Relaxed structures: Ti

In pure Ti, a fraction x of the Ti atoms was replaced by Al. Every composition used one cell of 6 atoms, and the atoms and the lattice relaxed.

Ti (P63/mmc), relaxed in PBE (VASP):
{"group": "P6_3/mmc", "cell": {"a": 2.933, "c": 4.643}, "sites": [["Ti", "2d", "1/3", "2/3", 0.75]]}

Ti5Al (P-62m), unstable to distortion according to a learned potential, relaxed in PBE (VASP):
{"group": "P-62m", "cell": {"a": 5.028, "c": 4.643}, "sites": [["Al", "1b", 0, 0, 0.5], ["Ti", "2d", "1/3", "2/3", 0.5], ["Ti", "3f", 0, 0.6784, 0]]}

TiAl (Amm2), relaxed in PBE (VASP):
{"group": "Amm2", "cell": {"a": 4.489, "b": 8.291, "c": 5.29}, "sites": [["Al", "2b", 0.5, 0, 0.3388], ["Al", "4d", 0, 0.1636, 0.1557], ["Ti", "2a", 0, 0, 0.6474], ["Ti", "4e", 0.5, 0.169, 0.8513]]}

TiAl5 (P-62m), spin-polarized, relaxed in PBE (VASP):
{"group": "P-62m", "cell": {"a": 4.949, "c": 4.677}, "sites": [["Al", "2c", "1/3", "2/3", 0], ["Al", "3g", 0, 0.3291, 0.5], ["Ti", "1a", 0, 0, 0]]}

Al (P63/mmc), relaxed in PBE (VASP):
{"group": "P6_3/mmc", "cell": {"a": 2.841, "c": 4.765}, "sites": [["Al", "2c", "1/3", "2/3", 0.25]]}
